Relaxed structures: SiO2

In SiO2, a fraction x of the Si atoms was replaced by Ge. Every composition used one cell of 24 atoms with 8 of these sites, and the atoms and the lattice relaxed.

SiO2 (C2/c), relaxed in r2SCAN+rVV10:
{"group": "C2/c", "cell": {"a": 7.106, "b": 12.362, "c": 7.094, "beta": 119.3}, "sites": [["O", "4d", 0.25, 0.25, 0.5], ["O", "4e", 0, 0.3635, 0.75], ["O", "8f", 0.0756, 0.1239, 0.0646], ["O", "8f", 0.2036, 0.4618, 0.4747], ["O", "8f", 0.2373, 0.3526, 0.1727], ["Si", "8f", 0.1828, 0.1409, 0.5719], ["Si", "8f", 0.2153, 0.4077, 0.9576]]}

Si3GeO8 (Cc), relaxed in r2SCAN:
{"group": "Cc", "cell": {"a": 7.235, "b": 12.639, "c": 7.204, "beta": 119.65}, "sites": [["Ge", "4a", 0.3182, 0.358, 0.4282], ["O", "4a", 0.0053, 0.366, 0.7422], ["O", "4a", 0.0906, 0.1233, 0.0786], ["O", "4a", 0.1984, 0.4656, 0.4775], ["O", "4a", 0.2318, 0.3474, 0.1578], ["O", "4a", 0.2467, 0.2448, 0.5067], ["O", "4a", 0.2548, 0.1425, 0.8251], ["O", "4a", 0.2956, 0.0376, 0.5301], ["O", "4a", 0.4251, 0.3803, 0.9345], ["Si", "4a", 0.1803, 0.1372, 0.5736], ["Si", "4a", 0.2158, 0.4074, 0.9527], ["Si", "4a", 0.2875, 0.0903, 0.0431]]}

Si3GeO8 (Cc), relaxed in PBEsol:
{"group": "Cc", "cell": {"a": 7.26, "b": 12.678, "c": 7.224, "beta": 119.67}, "sites": [["Ge", "4a", 0.3188, 0.3582, 0.4281], ["O", "4a", 0.0054, 0.3658, 0.742], ["O", "4a", 0.0915, 0.1231, 0.081], ["O", "4a", 0.1974, 0.4652, 0.4783], ["O", "4a", 0.2315, 0.3466, 0.157], ["O", "4a", 0.2465, 0.2451, 0.5068], ["O", "4a", 0.254, 0.1429, 0.8251], ["O", "4a", 0.2967, 0.0381, 0.5298], ["O", "4a", 0.4248, 0.3807, 0.9329], ["Si", "4a", 0.1801, 0.1372, 0.5733], ["Si", "4a", 0.2161, 0.4078, 0.9526], ["Si", "4a", 0.2873, 0.09, 0.0431]]}

SiGeO4 (C2/c), relaxed in r2SCAN:
{"group": "C2/c", "cell": {"a": 7.312, "b": 12.871, "c": 7.26, "beta": 119.53}, "sites": [["Ge", "8f", 0.1797, 0.1374, 0.5722], ["O", "4d", 0.25, 0.25, 0.5], ["O", "4e", 0, 0.3654, 0.75], ["O", "8f", 0.089, 0.1163, 0.0835], ["O", "8f", 0.1926, 0.4663, 0.4704], ["O", "8f", 0.2438, 0.3509, 0.1615], ["Si", "8f", 0.212, 0.4087, 0.9508]]}

SiGeO4 (C2/c), relaxed in PBEsol:
{"group": "C2/c", "cell": {"a": 7.332, "b": 12.905, "c": 7.276, "beta": 119.54}, "sites": [["Ge", "8f", 0.1793, 0.1372, 0.5721], ["O", "4d", 0.25, 0.25, 0.5], ["O", "4e", 0, 0.365, 0.75], ["O", "8f", 0.0896, 0.1154, 0.0864], ["O", "8f", 0.1905, 0.4658, 0.4706], ["O", "8f", 0.2451, 0.3499, 0.1612], ["Si", "8f", 0.2123, 0.4091, 0.9507]]}

SiGeO4 (C2/c), relaxed in r2SCAN+rVV10:
{"group": "C2/c", "cell": {"a": 7.255, "b": 12.827, "c": 7.203, "beta": 119.14}, "sites": [["Ge", "8f", 0.18, 0.1366, 0.5712], ["O", "4d", 0.25, 0.25, 0.5], ["O", "4e", 0, 0.363, 0.75], ["O", "8f", 0.0886, 0.1139, 0.0878], ["O", "8f", 0.1869, 0.4665, 0.4685], ["O", "8f", 0.2473, 0.3497, 0.1624], ["Si", "8f", 0.2113, 0.4083, 0.9496]]}

SiGe7O16 (P1), relaxed in r2SCAN:
24
Lattice="3.7078 -6.5293 0.0009 3.6717 6.5084 0.0769 -3.5656 0.0482 6.4071" pbc="T T T"
O 1.81 3.265 0.105
O 2.266 0.502 0.16
Ge 1.941 -1.213 0.34
Ge 1.078 1.761 0.443
O 3.9 5.107 0.725
O 4.889 2.126 1.087
O 2.789 -1.912 1.684
O 0.631 1.832 2.114
O 1.658 5 2.7
Ge 4.554 1.855 2.779
Ge 3.679 -1.162 2.973
O 3.391 0.563 2.989
O 0.228 -3.19 3.287
O 0.419 -0.431 3.528
Si 0.15 1.174 3.501
O 2.268 -5.064 3.674
Ge -0.663 -1.789 3.689
O 3.168 -1.927 4.434
O 0.976 1.857 4.719
O -1.165 -2.061 5.337
O -0.126 -5.043 5.787
Ge 2.689 -1.734 6.091
Ge 1.823 1.256 6.107
O 1.507 -0.459 6.324

SiGe7O16 (P1), relaxed in PBEsol:
24
Lattice="3.7099 -6.5468 0.0052 3.6748 6.5263 0.0763 -3.565 0.0456 6.4117" pbc="T T T"
O 1.822 3.277 0.126
O 2.291 0.517 0.161
Ge 1.944 -1.204 0.338
Ge 1.075 1.765 0.442
O 3.896 5.149 0.743
O 4.899 2.15 1.089
O 2.793 -1.928 1.682
O 0.611 1.849 2.117
O 1.67 5.025 2.675
Ge 4.556 1.852 2.785
Ge 3.683 -1.161 2.975
O 3.366 0.57 2.993
O 0.258 -3.193 3.314
O 0.444 -0.441 3.534
Si 0.148 1.167 3.506
O 2.257 -5.111 3.701
Ge -0.664 -1.792 3.689
O 3.187 -1.964 4.435
O 0.978 1.87 4.722
O -1.182 -2.083 5.339
O -0.118 -5.071 5.771
Ge 2.697 -1.736 6.094
Ge 1.826 1.252 6.114
O 1.489 -0.47 6.326

GeO2 (C2/c), relaxed in r2SCAN+rVV10:
{"group": "C2/c", "cell": {"a": 7.326, "b": 13.093, "c": 7.309, "beta": 117.71}, "sites": [["Ge", "8f", 0.1824, 0.1371, 0.5674], ["Ge", "8f", 0.2119, 0.4092, 0.9519], ["O", "4d", 0.25, 0.25, 0.5], ["O", "4e", 0, 0.3523, 0.75], ["O", "8f", 0.0757, 0.1073, 0.0939], ["O", "8f", 0.1705, 0.4598, 0.4661], ["O", "8f", 0.2424, 0.1557, 0.8249]]}
